Relaxed structures: Cr2B

In Cr2B, one Cr atom in 16 was replaced by Co, Cu or Sb. All runs used one cell of 24 atoms, in which the atoms and the lattice relaxed.

Co substituting for Cr in Cr2B (I4/mcm), 1 in 16, relaxed in r2SCAN:
{"group": "Imm2", "cell": {"a": 7.201, "b": 8.45, "c": 7.234}, "sites": [["B", "8e", 0.2467, 0.376, 0.2491], ["B", "8e", 0.2499, 0.1266, 0.2518], ["Co", "2b", 0, 0.5, 0.3301], ["Cr", "2a", 0, 0, 0.3334], ["Cr", "2a", 0, 0, 0.668], ["Cr", "2b", 0, 0.5, 0.667], ["Cr", "4c", 0.1643, 0.5, 0.9985], ["Cr", "4c", 0.1678, 0, 0.0023], ["Cr", "4d", 0, 0.2472, 0.1637], ["Cr", "4d", 0, 0.2491, 0.8337], ["Cr", "8e", 0.1647, 0.2527, 0.5004]]}

Co substituting for Cr in Cr2B (I4/mcm), 1 in 16, relaxed in PBEsol:
{"group": "Imm2", "cell": {"a": 7.172, "b": 8.429, "c": 7.201}, "sites": [["B", "8e", 0.2475, 0.3758, 0.2492], ["B", "8e", 0.2499, 0.127, 0.2515], ["Co", "2b", 0, 0.5, 0.3307], ["Cr", "2a", 0, 0, 0.3338], ["Cr", "2a", 0, 0, 0.6672], ["Cr", "2b", 0, 0.5, 0.6662], ["Cr", "4c", 0.1645, 0.5, 0.9981], ["Cr", "4c", 0.1662, 0, 0.0021], ["Cr", "4d", 0, 0.2479, 0.1635], ["Cr", "4d", 0, 0.2492, 0.8348], ["Cr", "8e", 0.1641, 0.2523, 0.5005]]}

Co substituting for Cr in Cr2B (I4/mcm), 1 in 16, relaxed in HSE06:
{"group": "Imm2", "cell": {"a": 7.148, "b": 8.4, "c": 7.188}, "sites": [["B", "8e", 0.2448, 0.3754, 0.2486], ["B", "8e", 0.2499, 0.1274, 0.2525], ["Co", "2b", 0, 0.5, 0.3284], ["Cr", "2a", 0, 0, 0.3324], ["Cr", "2a", 0, 0, 0.6699], ["Cr", "2b", 0, 0.5, 0.6695], ["Cr", "4c", 0.1643, 0.5, 0.9989], ["Cr", "4c", 0.1714, 0, 0.0028], ["Cr", "4d", 0, 0.2452, 0.1628], ["Cr", "4d", 0, 0.2488, 0.8321], ["Cr", "8e", 0.1648, 0.2536, 0.5005]]}

Cu substituting for Cr in Cr2B (I4/mcm), 1 in 16, relaxed in r2SCAN:
{"group": "Imm2", "cell": {"a": 7.229, "b": 8.474, "c": 7.243}, "sites": [["B", "8e", 0.2486, 0.1304, 0.7474], ["B", "8e", 0.249, 0.1283, 0.2515], ["Cr", "2a", 0, 0, 0.332], ["Cr", "2a", 0, 0, 0.6678], ["Cr", "2b", 0, 0.5, 0.675], ["Cr", "4c", 0.1657, 0, 0.0012], ["Cr", "4c", 0.1659, 0.5, 0.9992], ["Cr", "4d", 0, 0.2481, 0.1623], ["Cr", "4d", 0, 0.2496, 0.8349], ["Cr", "8e", 0.1639, 0.2532, 0.4999], ["Cu", "2b", 0, 0.5, 0.335]]}

Cu substituting for Cr in Cr2B (I4/mcm), 1 in 16, relaxed in PBEsol:
{"group": "Imm2", "cell": {"a": 7.198, "b": 8.455, "c": 7.211}, "sites": [["B", "8e", 0.2483, 0.1295, 0.7478], ["B", "8e", 0.249, 0.1281, 0.2511], ["Cr", "2a", 0, 0, 0.3329], ["Cr", "2a", 0, 0, 0.667], ["Cr", "2b", 0, 0.5, 0.6743], ["Cr", "4c", 0.1639, 0, 0.0011], ["Cr", "4c", 0.1661, 0.5, 0.9983], ["Cr", "4d", 0, 0.2484, 0.1622], ["Cr", "4d", 0, 0.2498, 0.8357], ["Cr", "8e", 0.1639, 0.2526, 0.5002], ["Cu", "2b", 0, 0.5, 0.3353]]}

Cu substituting for Cr in Cr2B (I4/mcm), 1 in 16, relaxed in HSE06:
{"group": "Imm2", "cell": {"a": 7.181, "b": 8.431, "c": 7.197}, "sites": [["B", "8e", 0.2489, 0.1291, 0.2521], ["B", "8e", 0.2494, 0.132, 0.7465], ["Cr", "2a", 0, 0, 0.33], ["Cr", "2a", 0, 0, 0.6695], ["Cr", "2b", 0, 0.5, 0.6777], ["Cr", "4c", 0.1661, 0.5, 0.0003], ["Cr", "4c", 0.1689, 0, 0.0017], ["Cr", "4d", 0, 0.2473, 0.1613], ["Cr", "4d", 0, 0.249, 0.8341], ["Cr", "8e", 0.164, 0.2541, 0.4997], ["Cu", "2b", 0, 0.5, 0.3348]]}

Sb substituting for Cr in Cr2B (I4/mcm), 1 in 16, relaxed in r2SCAN:
{"group": "Imm2", "cell": {"a": 7.365, "b": 8.563, "c": 7.289}, "sites": [["B", "8e", 0.2339, 0.145, 0.7455], ["B", "8e", 0.2479, 0.1261, 0.2481], ["Cr", "2a", 0, 0, 0.3345], ["Cr", "2a", 0, 0, 0.6664], ["Cr", "2b", 0, 0.5, 0.6902], ["Cr", "4c", 0.154, 0, 0.9979], ["Cr", "4c", 0.1744, 0.5, 0.0039], ["Cr", "4d", 0, 0.2474, 0.1611], ["Cr", "4d", 0, 0.258, 0.8381], ["Cr", "8e", 0.1671, 0.2493, 0.4965], ["Sb", "2b", 0, 0.5, 0.3461]]}

Sb substituting for Cr in Cr2B (I4/mcm), 1 in 16, relaxed in PBEsol:
{"group": "Imm2", "cell": {"a": 7.339, "b": 8.536, "c": 7.257}, "sites": [["B", "8e", 0.2336, 0.1443, 0.7456], ["B", "8e", 0.2476, 0.1263, 0.248], ["Cr", "2a", 0, 0, 0.3354], ["Cr", "2a", 0, 0, 0.6661], ["Cr", "2b", 0, 0.5, 0.6898], ["Cr", "4c", 0.1539, 0, 0.9979], ["Cr", "4c", 0.174, 0.5, 0.003], ["Cr", "4d", 0, 0.248, 0.1612], ["Cr", "4d", 0, 0.258, 0.8383], ["Cr", "8e", 0.1668, 0.2493, 0.4967], ["Sb", "2b", 0, 0.5, 0.3465]]}

Sb substituting for Cr in Cr2B (I4/mcm), 1 in 16, relaxed in HSE06:
{"group": "Imm2", "cell": {"a": 7.321, "b": 8.5, "c": 7.244}, "sites": [["B", "8e", 0.2329, 0.1448, 0.7459], ["B", "8e", 0.2482, 0.1252, 0.2478], ["Cr", "2a", 0, 0, 0.3331], ["Cr", "2a", 0, 0, 0.6672], ["Cr", "2b", 0, 0.5, 0.6916], ["Cr", "4c", 0.1527, 0, 0.9976], ["Cr", "4c", 0.1781, 0.5, 0.0046], ["Cr", "4d", 0, 0.247, 0.1609], ["Cr", "4d", 0, 0.2599, 0.8382], ["Cr", "8e", 0.1689, 0.2487, 0.4961], ["Sb", "2b", 0, 0.5, 0.3465]]}
